Relaxed structures: Y2ScAlN4

Hydrostatic pressure was applied to Y2ScAlN4. The atoms and the lattice relaxed at each pressure.

Y2ScAlN4 (P2/m), at 2 GPa, relaxed in r2SCAN (VASP):
{"group": "P2/m", "cell": {"a": 5.635, "b": 3.249, "c": 5.667, "beta": 110.15}, "sites": [["Al", "1g", 0.5, 0, 0.5], ["N", "2m", 0.267, 0, 0.7539], ["N", "2n", 0.2778, 0.5, 0.268], ["Sc", "1e", 0.5, 0.5, 0], ["Y", "1a", 0, 0, 0], ["Y", "1f", 0, 0.5, 0.5]]}

Y2ScAlN4 (P2/m), at 2 GPa, relaxed in PBEsol (VASP):
{"group": "P2/m", "cell": {"a": 5.598, "b": 3.231, "c": 5.636, "beta": 110.23}, "sites": [["Al", "1g", 0.5, 0, 0.5], ["N", "2m", 0.2667, 0, 0.7548], ["N", "2n", 0.2773, 0.5, 0.2672], ["Sc", "1e", 0.5, 0.5, 0], ["Y", "1a", 0, 0, 0], ["Y", "1f", 0, 0.5, 0.5]]}

Y2ScAlN4 (P2/m), at 4 GPa, relaxed in r2SCAN (VASP):
{"group": "P2/m", "cell": {"a": 5.615, "b": 3.24, "c": 5.646, "beta": 110.09}, "sites": [["Al", "1g", 0.5, 0, 0.5], ["N", "2m", 0.2675, 0, 0.7536], ["N", "2n", 0.2778, 0.5, 0.2679], ["Sc", "1e", 0.5, 0.5, 0], ["Y", "1a", 0, 0, 0], ["Y", "1f", 0, 0.5, 0.5]]}

Y2ScAlN4 (P2/m), at 4 GPa, relaxed in PBEsol (VASP):
{"group": "P2/m", "cell": {"a": 5.578, "b": 3.221, "c": 5.616, "beta": 110.19}, "sites": [["Al", "1g", 0.5, 0, 0.5], ["N", "2m", 0.2671, 0, 0.7545], ["N", "2n", 0.2774, 0.5, 0.2672], ["Sc", "1e", 0.5, 0.5, 0], ["Y", "1a", 0, 0, 0], ["Y", "1f", 0, 0.5, 0.5]]}

Y2ScAlN4 (P2/m), at 6 GPa, relaxed in r2SCAN (VASP):
{"group": "P2/m", "cell": {"a": 5.597, "b": 3.23, "c": 5.625, "beta": 110.05}, "sites": [["Al", "1g", 0.5, 0, 0.5], ["N", "2m", 0.268, 0, 0.7532], ["N", "2n", 0.2779, 0.5, 0.2679], ["Sc", "1e", 0.5, 0.5, 0], ["Y", "1a", 0, 0, 0], ["Y", "1f", 0, 0.5, 0.5]]}

Y2ScAlN4 (P2/m), at 6 GPa, relaxed in PBEsol (VASP):
{"group": "P2/m", "cell": {"a": 5.56, "b": 3.212, "c": 5.596, "beta": 110.14}, "sites": [["Al", "1g", 0.5, 0, 0.5], ["N", "2m", 0.2676, 0, 0.7542], ["N", "2n", 0.2775, 0.5, 0.2672], ["Sc", "1e", 0.5, 0.5, 0], ["Y", "1a", 0, 0, 0], ["Y", "1f", 0, 0.5, 0.5]]}

Y2ScAlN4 (P2/m), at 6 GPa, relaxed in PBE (SIESTA):
{"group": "P2/m", "cell": {"a": 5.617, "b": 3.244, "c": 5.655, "beta": 110.22}, "sites": [["Al", "1g", 0.5, 0, 0.5], ["N", "2m", 0.2674, 0, 0.7546], ["N", "2n", 0.2776, 0.5, 0.267], ["Sc", "1e", 0.5, 0.5, 0], ["Y", "1a", 0, 0, 0], ["Y", "1f", 0, 0.5, 0.5]]}
